Relaxed structures: Sc3In2GaN6

Shear strain was applied to Sc3In2GaN6 between [1-100] and [0001]. The strain is the decrease of the right angle between them, in hundredths of a radian. Indices refer to the conventional cell of the ordered crystal (P3m1). Only the atoms relaxed in the strained cells.

Sc3In2GaN6 (P3m1), relaxed in optPBE-vdW (VASP):
{"group": "P3m1", "cell": {"a": 3.52, "c": 16.44}, "sites": [["Ga", "1b", "1/3", "2/3", 0.0023], ["In", "1b", "1/3", "2/3", 0.3274], ["In", "1b", "1/3", "2/3", 0.6712], ["N", "1b", "1/3", "2/3", 0.1211], ["N", "1b", "1/3", "2/3", 0.4623], ["N", "1b", "1/3", "2/3", 0.806], ["N", "1c", "2/3", "1/3", 0.2822], ["N", "1c", "2/3", "1/3", 0.626], ["N", "1c", "2/3", "1/3", 0.9706], ["Sc", "1c", "2/3", "1/3", 0.1531], ["Sc", "1c", "2/3", "1/3", 0.4969], ["Sc", "1c", "2/3", "1/3", 0.8409]]}

Sc3In2GaN6 (P3m1), +1.12% shear strain between [1-100] and [0001], relaxed in r2SCAN (our DFT code):
{"group": "Cm", "cell": {"a": 6.05, "b": 3.493, "c": 16.193, "beta": 90.64}, "sites": [["Ga", "2a", 0.1662, 0.5, 0.0022], ["In", "2a", 0.167, 0.5, 0.6708], ["In", "2a", 0.168, 0.5, 0.3267], ["N", "2a", 0.1655, 0.5, 0.8059], ["N", "2a", 0.1665, 0.5, 0.4619], ["N", "2a", 0.1674, 0.5, 0.1209], ["N", "2a", 0.3321, 0, 0.9717], ["N", "2a", 0.3325, 0, 0.627], ["N", "2a", 0.3335, 0, 0.2829], ["Sc", "2a", 0.3327, 0, 0.8408], ["Sc", "2a", 0.3337, 0, 0.4966], ["Sc", "2a", 0.3347, 0, 0.1525]]}

Sc3In2GaN6 (P3m1), +1.12% shear strain between [1-100] and [0001], relaxed in PBEsol (our DFT code):
{"group": "Cm", "cell": {"a": 6.031, "b": 3.482, "c": 16.094, "beta": 90.64}, "sites": [["Ga", "2a", 0.1663, 0.5, 0.0016], ["In", "2a", 0.167, 0.5, 0.6709], ["In", "2a", 0.168, 0.5, 0.3268], ["N", "2a", 0.1654, 0.5, 0.8065], ["N", "2a", 0.1665, 0.5, 0.4624], ["N", "2a", 0.1675, 0.5, 0.1212], ["N", "2a", 0.3322, 0, 0.9716], ["N", "2a", 0.3325, 0, 0.627], ["N", "2a", 0.3335, 0, 0.2827], ["Sc", "2a", 0.3327, 0, 0.8407], ["Sc", "2a", 0.3337, 0, 0.4964], ["Sc", "2a", 0.3347, 0, 0.1522]]}

Sc3In2GaN6 (P3m1), +1.12% shear strain between [1-100] and [0001], relaxed in optPBE-vdW (VASP):
{"group": "Cm", "cell": {"a": 6.097, "b": 3.52, "c": 16.441, "beta": 90.64}, "sites": [["Ga", "2a", 0.1663, 0.5, 0.0023], ["In", "2a", 0.167, 0.5, 0.6712], ["In", "2a", 0.1681, 0.5, 0.3274], ["N", "2a", 0.1654, 0.5, 0.806], ["N", "2a", 0.1665, 0.5, 0.4622], ["N", "2a", 0.1674, 0.5, 0.1211], ["N", "2a", 0.3321, 0, 0.9706], ["N", "2a", 0.3325, 0, 0.626], ["N", "2a", 0.3335, 0, 0.2822], ["Sc", "2a", 0.3327, 0, 0.8409], ["Sc", "2a", 0.3337, 0, 0.497], ["Sc", "2a", 0.3347, 0, 0.1531]]}

Sc3In2GaN6 (P3m1), +2.25% shear strain between [1-100] and [0001], relaxed in r2SCAN (our DFT code):
{"group": "Cm", "cell": {"a": 6.05, "b": 3.493, "c": 16.194, "beta": 91.29}, "sites": [["Ga", "2a", 0.1658, 0.5, 0.0022], ["In", "2a", 0.1674, 0.5, 0.6708], ["In", "2a", 0.1694, 0.5, 0.3267], ["N", "2a", 0.1643, 0.5, 0.8059], ["N", "2a", 0.1664, 0.5, 0.4618], ["N", "2a", 0.1682, 0.5, 0.1209], ["N", "2a", 0.3309, 0, 0.9717], ["N", "2a", 0.3317, 0, 0.627], ["N", "2a", 0.3336, 0, 0.2829], ["Sc", "2a", 0.3321, 0, 0.8408], ["Sc", "2a", 0.3342, 0, 0.4966], ["Sc", "2a", 0.336, 0, 0.1525]]}

Sc3In2GaN6 (P3m1), +2.25% shear strain between [1-100] and [0001], relaxed in PBEsol (our DFT code):
{"group": "Cm", "cell": {"a": 6.031, "b": 3.482, "c": 16.095, "beta": 91.29}, "sites": [["Ga", "2a", 0.1661, 0.5, 0.0016], ["In", "2a", 0.1674, 0.5, 0.6709], ["In", "2a", 0.1694, 0.5, 0.3268], ["N", "2a", 0.1641, 0.5, 0.8065], ["N", "2a", 0.1663, 0.5, 0.4624], ["N", "2a", 0.1683, 0.5, 0.1212], ["N", "2a", 0.3311, 0, 0.9716], ["N", "2a", 0.3316, 0, 0.6269], ["N", "2a", 0.3336, 0, 0.2827], ["Sc", "2a", 0.332, 0, 0.8407], ["Sc", "2a", 0.3341, 0, 0.4964], ["Sc", "2a", 0.3361, 0, 0.1522]]}

Sc3In2GaN6 (P3m1), +2.25% shear strain between [1-100] and [0001], relaxed in optPBE-vdW (VASP):
{"group": "Cm", "cell": {"a": 6.097, "b": 3.52, "c": 16.442, "beta": 91.29}, "sites": [["Ga", "2a", 0.1659, 0.5, 0.0023], ["In", "2a", 0.1674, 0.5, 0.6712], ["In", "2a", 0.1695, 0.5, 0.3274], ["N", "2a", 0.1642, 0.5, 0.806], ["N", "2a", 0.1664, 0.5, 0.4622], ["N", "2a", 0.1682, 0.5, 0.1211], ["N", "2a", 0.3309, 0, 0.9705], ["N", "2a", 0.3316, 0, 0.626], ["N", "2a", 0.3337, 0, 0.2822], ["Sc", "2a", 0.332, 0, 0.8409], ["Sc", "2a", 0.3342, 0, 0.497], ["Sc", "2a", 0.3361, 0, 0.1531]]}

Sc3In2GaN6 (P3m1), +3.38% shear strain between [1-100] and [0001], relaxed in r2SCAN (our DFT code):
{"group": "Cm", "cell": {"a": 6.05, "b": 3.493, "c": 16.195, "beta": 91.94}, "sites": [["Ga", "2a", 0.1655, 0.5, 0.0022], ["In", "2a", 0.1678, 0.5, 0.6708], ["In", "2a", 0.1708, 0.5, 0.3268], ["N", "2a", 0.163, 0.5, 0.8059], ["N", "2a", 0.1662, 0.5, 0.4618], ["N", "2a", 0.169, 0.5, 0.1209], ["N", "2a", 0.3297, 0, 0.9717], ["N", "2a", 0.3308, 0, 0.627], ["N", "2a", 0.3338, 0, 0.2829], ["Sc", "2a", 0.3315, 0, 0.8408], ["Sc", "2a", 0.3346, 0, 0.4967], ["Sc", "2a", 0.3374, 0, 0.1526]]}

Sc3In2GaN6 (P3m1), +3.38% shear strain between [1-100] and [0001], relaxed in PBEsol (our DFT code):
{"group": "Cm", "cell": {"a": 6.031, "b": 3.482, "c": 16.096, "beta": 91.94}, "sites": [["Ga", "2a", 0.1658, 0.5, 0.0017], ["In", "2a", 0.1677, 0.5, 0.6709], ["In", "2a", 0.1708, 0.5, 0.3268], ["N", "2a", 0.1628, 0.5, 0.8065], ["N", "2a", 0.1661, 0.5, 0.4624], ["N", "2a", 0.1692, 0.5, 0.1212], ["N", "2a", 0.3299, 0, 0.9716], ["N", "2a", 0.3306, 0, 0.6269], ["N", "2a", 0.3338, 0, 0.2827], ["Sc", "2a", 0.3313, 0, 0.8407], ["Sc", "2a", 0.3345, 0, 0.4965], ["Sc", "2a", 0.3375, 0, 0.1522]]}

Sc3In2GaN6 (P3m1), +3.38% shear strain between [1-100] and [0001], relaxed in optPBE-vdW (VASP):
{"group": "Cm", "cell": {"a": 6.098, "b": 3.52, "c": 16.443, "beta": 91.94}, "sites": [["Ga", "2a", 0.1655, 0.5, 0.0023], ["In", "2a", 0.1678, 0.5, 0.6712], ["In", "2a", 0.171, 0.5, 0.3274], ["N", "2a", 0.1629, 0.5, 0.806], ["N", "2a", 0.1663, 0.5, 0.4622], ["N", "2a", 0.169, 0.5, 0.1211], ["N", "2a", 0.3296, 0, 0.9705], ["N", "2a", 0.3307, 0, 0.626], ["N", "2a", 0.3339, 0, 0.2821], ["Sc", "2a", 0.3314, 0, 0.8409], ["Sc", "2a", 0.3346, 0, 0.497], ["Sc", "2a", 0.3374, 0, 0.1532]]}
